Relaxed structures from a DFT study of interstitial Cr in TiO2 (P42/mnm)

They can include metastable forms and reference structures, such as a clean host or a free molecule. Learned potentials proposed many of the starting structures, and made any amorphous part.

A periodic cell (CrO128Ti64, charge +1, atomic moments summing to 0.9 μB), relaxed in r2SCAN:
193
Lattice="-9.1927 -9.1927 0 9.1927 -9.1927 0 0 -9.1927 11.8124" pbc="T T T"
O 1.242 -16.818 -0.001
Ti -0.003 -13.782 0
Ti 4.617 -13.767 0.002
O -3.225 -12.376 0
O 1.39 -12.382 0
O 5.994 -12.383 -0.001
O -5.842 -10.761 0
O -1.412 -10.589 0
Cr -6.897 -9.193 0
Ti 4.603 -9.2 0.001
Ti 8.925 -9.092 0
O -3.196 -7.787 0
O 1.39 -7.793 0
O -1.401 -6.002 0
O 3.203 -6.004 -0.001
Ti 4.595 -4.605 -0.001
O 1.364 -3.193 0
O -1.404 -1.406 0
O -8.145 -9.973 1.353
O -5.648 -8.413 1.354
O -0.956 -17.494 1.545
Ti -2.324 -16.05 1.477
Ti 2.299 -15.956 1.516
O -3.691 -14.686 1.472
O 0.916 -14.636 1.493
O -5.518 -12.943 1.492
O -0.911 -12.894 1.471
O 3.689 -12.891 1.479
Ti -6.899 -11.62 1.517
Ti -2.263 -11.515 1.486
Ti 2.297 -11.482 1.47
Ti 6.897 -11.508 1.499
O -3.645 -10.082 1.544
O 0.896 -10.091 1.471
O 5.505 -10.089 1.482
O -0.916 -8.294 1.483
O 3.697 -8.296 1.471
Ti -2.291 -6.883 1.492
Ti 2.299 -6.899 1.472
O -3.681 -5.474 1.473
O 0.902 -5.497 1.479
O -0.919 -3.717 1.476
O 1.397 -16.959 2.942
Ti 4.617 -13.77 2.947
O -5.997 -10.618 2.944
O 3.197 -10.589 2.95
O 7.853 -10.612 2.932
Ti 0.003 -9.198 2.944
Ti 4.604 -9.187 2.94
O -3.26 -7.771 2.932
Ti 0.059 -18.377 2.981
O -3.216 -16.968 2.963
O -1.401 -15.178 2.955
O 3.225 -15.189 2.966
Ti -4.583 -13.808 2.987
Ti -0.017 -13.768 2.99
O -7.822 -12.391 2.967
O -3.201 -12.401 2.951
O 1.383 -12.375 2.952
O 5.995 -12.373 2.958
O -1.383 -10.611 2.961
Ti -4.655 -9.194 2.976
O 1.394 -7.795 2.95
O -1.402 -6.012 2.959
O 3.207 -6.009 2.954
Ti -0.017 -4.624 2.951
O 0.916 -19.281 4.438
O -0.881 -17.491 4.405
O 3.677 -17.489 4.436
Ti -2.285 -16.092 4.423
O -3.689 -14.691 4.445
O 0.898 -14.681 4.427
O 5.501 -14.683 4.43
O -5.498 -12.896 4.427
O -0.912 -12.889 4.446
O 3.695 -12.885 4.422
O 8.287 -12.897 4.429
Ti -2.322 -11.491 4.425
Ti 2.294 -11.493 4.41
Ti 6.922 -11.473 4.435
O -3.719 -10.088 4.404
O 0.904 -10.083 4.435
O 5.509 -10.086 4.422
O -0.918 -8.302 4.422
O 3.688 -8.302 4.434
Ti -2.328 -6.918 4.432
Ti 2.304 -6.896 4.416
O 0.899 -5.498 4.424
Ti 2.284 -16.085 4.465
Ti -6.878 -11.49 4.461
O 1.396 -21.584 5.907
O -1.402 -19.772 5.909
Ti -0.003 -18.38 5.93
Ti 4.598 -18.389 5.926
O -3.199 -17 5.902
O 1.387 -16.978 5.91
O -5.996 -15.188 5.905
O -1.401 -15.202 5.917
O 3.197 -15.186 5.907
Ti -4.597 -13.785 5.924
Ti -0.008 -13.798 5.926
Ti 4.601 -13.779 5.885
O -3.201 -12.377 5.916
O 1.395 -12.391 5.904
O 5.994 -12.376 5.895
O -5.987 -10.598 5.911
O -1.403 -10.581 5.901
O 3.205 -10.6 5.902
Ti -0.006 -9.189 5.886
Ti 4.596 -9.198 5.881
O -3.197 -7.804 5.91
O 1.387 -7.787 5.901
O -1.399 -6.009 5.896
Ti -0.005 -4.601 5.888
Ti 2.307 -11.494 7.345
O -0.911 -22.08 7.368
Ti -2.314 -20.68 7.387
Ti 2.288 -20.682 7.396
O -3.719 -19.28 7.406
O 0.905 -19.276 7.377
O -5.516 -17.49 7.374
O -0.917 -17.493 7.389
O 3.689 -17.494 7.377
Ti -6.914 -16.089 7.351
Ti -2.331 -16.106 7.375
Ti 2.299 -16.085 7.4
Ti 6.914 -16.087 7.385
O -8.295 -14.683 7.384
O -3.695 -14.682 7.383
O 0.897 -14.693 7.39
O 5.504 -14.689 7.365
O -5.5 -12.888 7.388
O -0.909 -12.895 7.382
O 3.694 -12.896 7.385
Ti -2.274 -11.468 7.377
O -3.683 -10.083 7.39
O 0.916 -10.09 7.375
O -0.881 -8.297 7.407
Ti -0.016 -22.963 8.825
O -1.384 -19.803 8.849
Ti -4.659 -18.396 8.829
O 5.976 -16.968 8.85
O -5.971 -15.188 8.845
Ti 4.609 -13.811 8.822
O 1.368 -12.39 8.846
Ti 0.055 -9.192 8.835
O -3.199 -21.593 8.856
O 1.386 -21.569 8.858
O 3.199 -19.783 8.861
Ti -0.012 -18.391 8.872
Ti 4.59 -18.38 8.868
O -7.796 -16.96 8.868
O -3.261 -16.967 8.88
O 1.395 -16.989 8.862
O -1.402 -15.205 8.853
O 3.209 -15.203 8.859
O 7.793 -15.177 8.86
Ti -4.583 -13.761 8.861
Ti -0.025 -13.809 8.864
O -3.198 -12.374 8.853
O -1.341 -10.614 8.879
O 3.196 -10.619 8.869
O 0.917 -23.828 10.319
O -0.909 -22.085 10.339
O 3.69 -22.081 10.332
Ti -2.277 -20.723 10.332
Ti 2.294 -20.679 10.34
O -3.645 -19.277 10.266
O 0.896 -19.282 10.341
O 5.508 -19.283 10.329
O -0.913 -17.489 10.33
O 3.697 -17.487 10.341
O 8.237 -17.496 10.267
Ti -2.305 -16.072 10.31
Ti 2.294 -16.097 10.341
Ti 6.856 -16.063 10.323
Ti -6.893 -15.959 10.294
O -3.681 -14.669 10.335
O 0.903 -14.686 10.332
O 5.504 -14.685 10.34
O -0.919 -12.911 10.338
O 3.676 -12.942 10.319
Ti 2.293 -11.623 10.295
Ti -2.307 -11.501 10.318
O -5.648 -17.605 10.458
O 1.048 -9.973 10.458
O -1.375 -24.395 11.811
O 3.203 -19.785 11.811
Ti -4.332 -18.486 11.81
Ti -0.011 -18.379 11.811
O 6.005 -16.99 11.811
O -5.965 -15.193 11.811
Ti -0.024 -13.812 11.81

A periodic cell (CrO128Ti64, charge +3, atomic moments summing to 2.7 μB), relaxed in r2SCAN:
193
Lattice="-9.1927 -9.1927 0 9.1927 -9.1927 0 0 -9.1927 11.8124" pbc="T T T"
O 1.258 -16.831 0
O -1.372 -15.201 0.001
Ti -0.005 -13.78 0.002
Ti 4.618 -13.763 0.001
O 1.39 -12.387 0
O -5.853 -10.75 -0.001
O -1.42 -10.585 0.001
Cr -6.893 -9.194 -0.001
Ti 4.606 -9.208 0.003
Ti 8.863 -9.126 0.002
O -3.182 -7.78 0
O 1.393 -7.794 0.001
O -5.972 -5.997 -0.001
O -1.395 -6.004 0.001
O 3.207 -6.002 0
O 1.376 -3.2 0
O -1.413 -1.416 0
O -8.149 -9.963 1.332
O -5.64 -8.424 1.333
O -0.95 -17.5 1.54
Ti -2.323 -16.044 1.479
Ti 2.293 -15.941 1.518
O -3.689 -14.687 1.469
O 0.92 -14.641 1.493
O -5.516 -12.943 1.492
O -0.908 -12.896 1.471
O 3.691 -12.894 1.48
Ti -6.883 -11.64 1.517
Ti -2.255 -11.522 1.488
Ti 2.296 -11.481 1.469
Ti 6.888 -11.527 1.516
O -3.647 -10.081 1.539
O 0.895 -10.091 1.47
O 5.507 -10.096 1.482
O -0.913 -8.292 1.483
O 3.702 -8.299 1.47
Ti -2.278 -6.863 1.509
Ti 2.304 -6.901 1.471
O -3.679 -5.479 1.472
O 0.907 -5.496 1.48
O -0.917 -3.717 1.474
O 1.405 -16.963 2.939
Ti 4.617 -13.769 2.946
O -6 -10.619 2.939
O 3.199 -10.592 2.95
O 7.852 -10.615 2.929
Ti 0.004 -9.195 2.94
Ti 4.609 -9.189 2.937
O -3.255 -7.775 2.931
O 1.399 -7.796 2.95
Ti 0.075 -18.375 2.981
O -3.209 -16.971 2.961
O -1.396 -15.18 2.952
O 3.23 -15.199 2.96
Ti -4.576 -13.816 2.998
Ti -0.012 -13.766 3.001
O -7.824 -12.382 2.96
O -3.201 -12.403 2.95
O 1.385 -12.378 2.953
O 5.997 -12.379 2.965
O -1.386 -10.61 2.958
Ti -4.659 -9.197 2.978
O -1.4 -6.011 2.966
O 3.212 -6.012 2.954
Ti -0.012 -4.625 2.951
O 0.919 -19.28 4.433
O -0.874 -17.492 4.401
O 3.679 -17.494 4.433
Ti -2.275 -16.094 4.419
O -3.686 -14.692 4.446
O 0.901 -14.684 4.427
O 5.502 -14.686 4.429
O -5.496 -12.899 4.425
O -0.91 -12.891 4.445
O 3.695 -12.892 4.419
O 8.291 -12.898 4.43
Ti -2.325 -11.494 4.421
Ti 2.292 -11.491 4.408
Ti 6.937 -11.465 4.442
O -3.722 -10.09 4.4
O 0.904 -10.084 4.434
O 5.512 -10.088 4.424
O -0.913 -8.303 4.424
O 3.694 -8.305 4.434
Ti -2.337 -6.93 4.441
Ti 2.312 -6.899 4.414
O 0.903 -5.497 4.42
Ti 2.292 -16.085 4.473
Ti -6.876 -11.491 4.465
O -1.4 -19.772 5.914
Ti -0.001 -18.378 5.933
Ti 4.6 -18.395 5.932
O -3.196 -17.003 5.897
O 1.392 -16.981 5.909
O -5.994 -15.189 5.906
O -1.399 -15.205 5.917
O 3.2 -15.19 5.907
Ti -4.592 -13.781 5.93
Ti -0.01 -13.805 5.933
Ti 4.607 -13.777 5.879
O -7.794 -12.392 5.905
O -3.198 -12.376 5.915
O 1.397 -12.392 5.904
O 5.996 -12.376 5.895
O -5.986 -10.601 5.91
O -1.401 -10.58 5.897
O 3.206 -10.601 5.903
Ti -0.003 -9.187 5.881
Ti 4.598 -9.204 5.88
O -3.195 -7.81 5.915
O 1.391 -7.788 5.902
O -1.397 -6.013 5.897
Ti -0.003 -4.607 5.882
Ti -6.912 -16.089 7.346
Ti 2.306 -11.497 7.339
O -0.909 -22.082 7.366
Ti -2.321 -20.679 7.393
Ti 2.285 -20.683 7.398
O -3.721 -19.282 7.411
O 0.904 -19.278 7.378
O -5.514 -17.494 7.379
O -0.915 -17.495 7.387
O 3.694 -17.497 7.378
Ti -2.34 -16.118 7.37
Ti 2.304 -16.09 7.404
Ti 6.923 -16.088 7.391
O -8.292 -14.683 7.387
O -3.694 -14.685 7.382
O 0.903 -14.69 7.392
O 5.507 -14.691 7.366
O -5.499 -12.892 7.391
O -0.904 -12.896 7.383
O 3.696 -12.899 7.384
Ti -2.258 -11.459 7.371
O -3.682 -10.087 7.388
O 0.918 -10.088 7.379
O -0.873 -8.299 7.412
Ti -0.02 -22.958 8.814
Ti -4.671 -18.398 8.832
O -1.401 -15.203 8.846
Ti 4.609 -13.817 8.81
O -3.196 -12.379 8.846
Ti 0.066 -9.191 8.834
O -3.2 -21.596 8.86
O 1.385 -21.57 8.858
O -1.386 -19.804 8.851
O 3.198 -19.786 8.862
Ti -0.011 -18.392 8.875
Ti 4.592 -18.386 8.872
O -7.788 -16.963 8.873
O -3.255 -16.967 8.882
O 1.398 -16.989 8.862
O 5.984 -16.972 8.853
O -5.965 -15.199 8.852
O 3.212 -15.204 8.859
O 7.798 -15.179 8.861
Ti -4.583 -13.765 8.861
Ti -0.02 -13.813 8.866
O 1.368 -12.384 8.852
O -1.341 -10.614 8.881
O 3.193 -10.619 8.872
O 0.92 -23.832 10.32
O -0.906 -22.087 10.343
O 3.69 -22.087 10.331
Ti -2.273 -20.73 10.333
Ti 2.292 -20.68 10.341
O -3.645 -19.274 10.272
O 0.895 -19.282 10.342
O 5.511 -19.289 10.329
O -0.91 -17.486 10.33
O 3.702 -17.49 10.342
O 8.244 -17.501 10.274
Ti -2.293 -16.055 10.296
Ti 2.301 -16.1 10.343
Ti 6.853 -16.061 10.324
Ti -6.905 -15.94 10.295
O -3.679 -14.673 10.338
O 0.905 -14.688 10.332
O 5.505 -14.687 10.341
O -0.916 -12.911 10.339
O 3.677 -12.941 10.319
Ti 2.304 -11.642 10.294
Ti -2.319 -11.523 10.302
O -5.638 -17.618 10.479
O 1.046 -9.965 10.478
O -3.223 -21.573 11.81
O 5.991 -21.578 11.81
O 3.203 -19.788 11.811
Ti -4.265 -18.456 11.811
Ti -0.011 -18.373 11.81
O 6.016 -16.997 11.811
Ti -0.021 -13.817 11.81
Ti 4.602 -13.803 11.81

A periodic cell (CrO128Ti64, charge +5, atomic moments summing to 0.9 μB), relaxed in r2SCAN:
193
Lattice="-9.1927 -9.1927 0 9.1927 -9.1927 0 0 -9.1927 11.8124" pbc="T T T"
O 1.405 -16.958 0
Ti -0.032 -13.767 0.026
O -3.217 -12.448 0
O -5.939 -10.695 0.045
Ti 9.007 -9.182 0.027
Ti 4.561 -4.666 0.002
O -5.74 -8.417 1.342
O -8.161 -10.001 1.406
O -1.123 -8.422 1.363
O -0.895 -17.49 1.502
Ti -2.312 -16.065 1.471
Ti 2.318 -15.92 1.544
O -3.701 -14.706 1.482
O 0.902 -14.672 1.467
O -5.525 -12.945 1.48
O -0.904 -12.929 1.492
O 3.677 -12.874 1.478
Ti -2.33 -11.7 1.545
Ti -6.913 -11.63 1.544
Ti 2.304 -11.485 1.467
Ti 6.899 -11.509 1.492
O -3.545 -10.078 1.474
O 0.881 -10.075 1.494
O 5.502 -10.09 1.464
O 3.682 -8.301 1.466
Ti 2.289 -6.906 1.493
Ti -2.307 -6.729 1.512
O 0.914 -5.476 1.478
O -3.671 -5.405 1.481
O -0.924 -3.715 1.475
O 1.383 -12.387 2.948
O -5.961 -10.632 2.936
O 7.836 -10.6 2.93
Ti -4.605 -9.226 2.92
Ti -0.136 -9.214 2.929
Ti 4.613 -9.193 2.906
O 1.329 -7.789 2.926
O -3.281 -7.741 2.905
Ti -0.018 -4.594 2.935
Ti 0.122 -18.365 2.951
O -3.199 -16.988 2.951
O 1.395 -16.936 2.957
O -1.39 -15.195 2.953
O 3.25 -15.188 2.964
Ti -4.623 -13.864 2.99
Ti 0.024 -13.806 3.034
Ti 4.606 -13.714 2.978
O -7.83 -12.38 2.981
O -3.235 -12.428 2.989
O 5.989 -12.356 2.958
O -1.389 -10.664 2.957
O 3.189 -10.593 2.951
O -1.375 -6.017 2.974
O 3.187 -6.032 2.955
O 0.928 -19.271 4.433
O -0.889 -17.499 4.417
O 3.692 -17.507 4.386
Ti -2.253 -16.114 4.41
O -3.697 -14.699 4.436
O 0.92 -14.682 4.442
O 5.496 -14.668 4.424
O -5.512 -12.911 4.425
O -0.911 -12.906 4.436
O 3.678 -12.884 4.433
O 8.279 -12.9 4.426
Ti 2.259 -11.474 4.399
Ti 6.939 -11.445 4.403
O -3.703 -10.082 4.373
O 0.873 -10.077 4.401
O 5.504 -10.082 4.425
O -0.946 -8.315 4.421
O 3.672 -8.306 4.416
Ti -2.368 -6.922 4.443
Ti 2.249 -6.935 4.404
O 0.905 -5.5 4.416
Ti 2.338 -16.095 4.478
Ti -6.862 -11.488 4.473
Ti -2.31 -11.497 4.465
Ti 4.576 -9.179 5.827
O 1.386 -21.576 5.9
O -1.388 -19.795 5.902
Ti -0.007 -18.381 5.902
Ti 4.582 -18.393 5.904
O -3.219 -16.987 5.896
O 1.386 -16.992 5.9
O -5.991 -15.208 5.891
O -1.399 -15.202 5.914
O 3.198 -15.207 5.919
Ti -4.593 -13.791 5.9
Ti -0.02 -13.799 5.942
Ti 4.594 -13.77 5.895
O -3.198 -12.373 5.918
O 1.387 -12.368 5.912
O 5.984 -12.387 5.887
O -5.994 -10.591 5.907
O -1.39 -10.579 5.897
O 3.201 -10.587 5.897
Ti 0.019 -9.2 5.875
O -3.21 -7.806 5.906
O 1.395 -7.8 5.906
O -1.404 -6.017 5.89
Ti 0.008 -4.632 5.852
Ti -2.277 -20.73 7.324
Ti -6.833 -16.121 7.338
Ti 2.318 -11.476 7.332
O -0.912 -22.108 7.359
Ti 2.238 -20.667 7.399
O -3.672 -19.291 7.376
O 0.867 -19.273 7.402
O -5.485 -17.516 7.409
O -0.952 -17.508 7.38
O 3.678 -17.503 7.368
Ti -2.364 -16.109 7.35
Ti 2.255 -16.131 7.394
Ti 6.902 -16.084 7.382
O -8.281 -14.695 7.37
O -3.691 -14.661 7.384
O 0.908 -14.678 7.385
O 5.492 -14.701 7.372
O -5.511 -12.876 7.363
O -0.91 -12.888 7.381
O 3.674 -12.912 7.386
Ti -2.259 -11.437 7.386
O -3.684 -10.078 7.367
O 0.933 -10.062 7.386
O -0.864 -8.29 7.407
Ti -0.013 -23.008 8.765
O -3.232 -21.626 8.812
O -1.394 -19.862 8.844
Ti -4.517 -18.49 8.778
O 5.995 -16.991 8.848
O -5.95 -15.165 8.833
O -1.372 -15.205 8.83
Ti 4.565 -13.863 8.82
Ti -4.583 -13.684 8.809
O -3.197 -12.342 8.84
Ti 0.072 -9.107 8.818
O 1.376 -21.583 8.853
O 3.186 -19.786 8.852
Ti -0.134 -18.413 8.854
Ti 4.589 -18.394 8.852
O 1.325 -16.979 8.875
O -7.769 -16.928 8.88
O -3.261 -16.941 8.887
O 3.186 -15.223 8.851
O 7.799 -15.195 8.853
Ti -0.012 -13.794 8.855
O 1.353 -12.346 8.852
O -1.324 -10.592 8.885
O 3.258 -10.626 8.885
O 0.889 -23.837 10.335
O -0.906 -22.127 10.322
O 3.673 -22.065 10.325
Ti -2.316 -20.909 10.259
Ti 2.287 -20.688 10.324
O -3.553 -19.276 10.326
O 0.879 -19.27 10.306
O 5.501 -19.279 10.327
O 3.679 -17.492 10.327
O 8.308 -17.508 10.319
Ti 2.284 -16.103 10.307
Ti 6.862 -16.096 10.331
Ti -2.319 -15.922 10.282
Ti -6.91 -15.809 10.265
O 0.918 -14.664 10.322
O 5.489 -14.712 10.327
O -3.673 -14.595 10.316
O -0.926 -12.907 10.328
O 3.683 -12.934 10.337
Ti 2.298 -11.634 10.279
Ti -2.284 -11.487 10.302
O -1.129 -17.62 10.444
O -5.65 -17.547 10.429
O 1.212 -9.914 10.527
Cr -6.489 -18.253 11.656
O -1.393 -24.389 11.806
O 3.223 -24.349 11.809
Ti 4.61 -22.902 11.804
O 1.367 -21.57 11.809
O 5.985 -21.546 11.804
O -1.416 -19.852 11.808
O 3.179 -19.776 11.804
Ti -2.776 -18.495 11.799
Ti 0.155 -18.402 11.802
Ti 4.593 -18.393 11.785
O 1.352 -16.969 11.807
O 6.003 -16.998 11.809
O -3.304 -16.761 11.807
O -1.355 -15.185 11.806
O 3.186 -15.219 11.806
Ti 0.016 -13.794 11.798
O 1.369 -12.381 11.807
O -1.37 -10.611 11.804

A periodic cell (CrO52Ti26, charge +4, atomic moments summing to 1.8 μB), relaxed in r2SCAN:
79
Lattice="9.1927 0 -2.9531 0 4.5963 -8.8593 4.5963 9.1927 0" pbc="T T T"
O 10.141 8.512 -10.354
Ti 11.43 11.453 -10.381
O 10.141 12.928 -10.369
O 8.264 5.407 -10.318
Ti 9.615 6.776 -10.329
Ti 6.627 6.923 -10.324
O 8.205 10.092 -10.34
O 7.995 7.634 -8.988
Ti 4.591 4.424 -8.911
O 1.221 6.011 -8.858
O 10.422 6.008 -8.861
Ti 4.577 9.419 -8.918
O 5.977 10.646 -8.86
O 10.539 10.668 -8.851
O 7.832 12.332 -8.863
O 12.41 12.313 -8.873
Ti 9.219 4.344 -8.807
O 3.395 7.734 -8.811
Ti 9.211 9.362 -8.839
O 5.788 6.157 -8.743
O 5.579 3.706 -7.39
O 3.682 5.337 -7.368
O 8.252 5.374 -7.384
Ti 7.197 6.86 -7.409
Cr 4.292 6.97 -7.447
O 5.544 8.339 -7.402
O 10.152 8.347 -7.439
O 8.247 10.041 -7.364
O 3.669 10.104 -7.385
O 12.871 10.077 -7.375
O 5.524 12.852 -7.39
Ti 6.962 11.502 -7.342
Ti 11.523 11.521 -7.318
O 5.825 6.136 -6.05
O 10.569 6.015 -5.983
O 3.404 7.731 -5.983
O 3.261 3.143 -5.89
O 7.852 3.143 -5.875
Ti 4.671 4.44 -5.867
Ti 9.276 4.579 -5.864
O 7.861 7.744 -5.918
Ti 9.299 9.189 -5.919
Ti 4.622 9.371 -5.878
O 5.999 10.641 -5.887
O 10.592 10.618 -5.884
Ti 2.367 6.934 -4.603
Ti 11.421 6.92 -4.566
O 3.664 5.442 -4.48
O 8.211 5.455 -4.487
Ti 6.782 6.936 -4.504
Ti 7.01 2.243 -4.377
O 0.951 3.658 -4.39
O 5.577 3.731 -4.386
O 10.146 3.748 -4.384
O 10.11 8.318 -4.435
O 5.542 8.369 -4.44
O 12.843 10.001 -4.426
O 8.289 10.063 -4.445
Ti 2.348 2.24 -4.322
O 5.947 1.441 -2.955
Ti 4.524 4.613 -3.013
Ti 9.112 4.757 -2.999
O 5.945 6.042 -2.995
O 10.52 6.058 -2.994
O 12.384 7.715 -2.981
O 3.208 7.768 -3.032
O 7.793 7.767 -2.995
Ti 4.6 9.194 -2.952
Ti 9.1 9.184 -2.968
O 1.407 1.408 -2.884
O 3.224 3.162 -2.892
O 7.961 3.063 -2.836
O 5.538 3.798 -1.49
O 3.643 5.499 -1.513
Ti 6.862 6.869 -1.548
O 5.506 8.281 -1.503
O 3.659 0.843 -1.445
Ti 2.299 2.299 -1.344
Ti 4.551 8.967 -0.034

A periodic cell (CrO52Ti26, charge +6), relaxed in r2SCAN:
79
Lattice="9.1927 0 -2.9531 0 4.5963 -8.8593 4.5963 9.1927 0" pbc="T T T"
O 8.296 5.508 -10.369
Ti 6.943 6.896 -10.369
O 8.302 10.057 -10.354
O 10.064 12.914 -10.369
O 10.152 8.317 -10.317
Ti 11.428 11.514 -10.319
Ti 9.179 4.715 -8.912
O 1.387 6.037 -8.86
O 5.985 5.973 -8.875
O 3.232 7.756 -8.862
O 5.998 10.592 -8.884
O 10.568 10.616 -8.874
O 7.798 12.37 -8.862
O 12.358 12.4 -8.914
Ti 4.597 4.493 -8.818
O 10.579 6.038 -8.847
O 7.8 7.757 -8.843
Ti 4.674 9.073 -8.825
Ti 9.154 9.129 -8.847
Ti 6.812 6.771 -7.476
Ti 11.484 11.524 -7.464
O 0.922 3.741 -7.38
O 5.495 3.703 -7.361
O 3.693 5.474 -7.38
O 8.284 5.461 -7.364
Ti 2.363 6.819 -7.414
O 10.091 8.346 -7.354
O 3.649 10.063 -7.445
O 8.248 10.092 -7.416
O 12.852 10.118 -7.387
Ti 6.811 11.559 -7.37
O 5.544 8.303 -7.331
Ti 9.191 4.358 -6.027
Ti 4.525 9.328 -5.953
Ti 9.217 9.474 -6.006
O 3.212 3.159 -5.907
O 7.8 3.175 -5.905
Ti 4.515 4.567 -5.864
O 5.977 6.012 -5.911
O 3.209 7.807 -5.903
O 5.956 10.624 -5.92
O 10.597 10.643 -5.9
O 8.055 7.629 -5.777
O 10.297 6.177 -5.733
Cr 9.138 6.932 -4.675
O 0.934 3.71 -4.481
Ti 2.343 7.008 -4.524
Ti 2.294 2.244 -4.437
Ti 6.904 2.319 -4.406
O 5.515 3.72 -4.437
O 10.123 3.751 -4.449
O 3.655 5.489 -4.395
O 8.232 5.484 -4.399
Ti 11.878 6.888 -4.359
O 10.15 8.312 -4.406
O 5.468 8.37 -4.439
O 8.253 10.043 -4.449
O 12.867 10.086 -4.412
Ti 6.464 6.887 -4.346
O 7.984 7.635 -3.186
O 10.434 6.138 -3.135
O 1.353 1.449 -2.956
O 5.966 1.428 -2.968
O 3.217 3.143 -2.969
O 7.829 3.194 -2.965
Ti 4.575 4.476 -2.962
O 3.197 7.78 -2.964
Ti 9.287 4.488 -2.862
O 5.913 6 -2.873
O 12.47 7.782 -2.901
Ti 4.57 9.3 -2.927
Ti 9.134 9.348 -2.85
O 3.633 0.871 -1.452
Ti 2.283 2.344 -1.474
O 5.525 3.673 -1.482
O 3.694 5.403 -1.465
O 5.539 8.323 -1.522
Ti 6.934 6.81 -1.407
Ti 4.69 9.198 -0.049
